Relaxed structures: Ag2PbGeO4

Hydrostatic pressure was applied to Ag2PbGeO4. The atoms and the lattice relaxed at each pressure.

Ag2PbGeO4 (P-3m1), at 2 GPa, relaxed in LDA:
{"group": "P-3m1", "cell": {"a": 3.22, "c": 12.698}, "sites": [["Ag", "2d", "1/3", "2/3", 0.2362], ["Ge", "1a", 0, 0, 0], ["O", "2d", "1/3", "2/3", 0.0735], ["O", "2d", "1/3", "2/3", 0.3932], ["Pb", "1b", 0, 0, 0.5]]}

Ag2PbGeO4 (P-3m1), at 4 GPa, relaxed in LDA:
{"group": "P-3m1", "cell": {"a": 3.186, "c": 12.715}, "sites": [["Ag", "2d", "1/3", "2/3", 0.236], ["Ge", "1a", 0, 0, 0], ["O", "2d", "1/3", "2/3", 0.0736], ["O", "2d", "1/3", "2/3", 0.3922], ["Pb", "1b", 0, 0, 0.5]]}

Ag2PbGeO4 (P-3m1), at 6 GPa, relaxed in LDA:
{"group": "P-3m1", "cell": {"a": 3.156, "c": 12.73}, "sites": [["Ag", "2d", "1/3", "2/3", 0.2358], ["Ge", "1a", 0, 0, 0], ["O", "2d", "1/3", "2/3", 0.0737], ["O", "2d", "1/3", "2/3", 0.3914], ["Pb", "1b", 0, 0, 0.5]]}
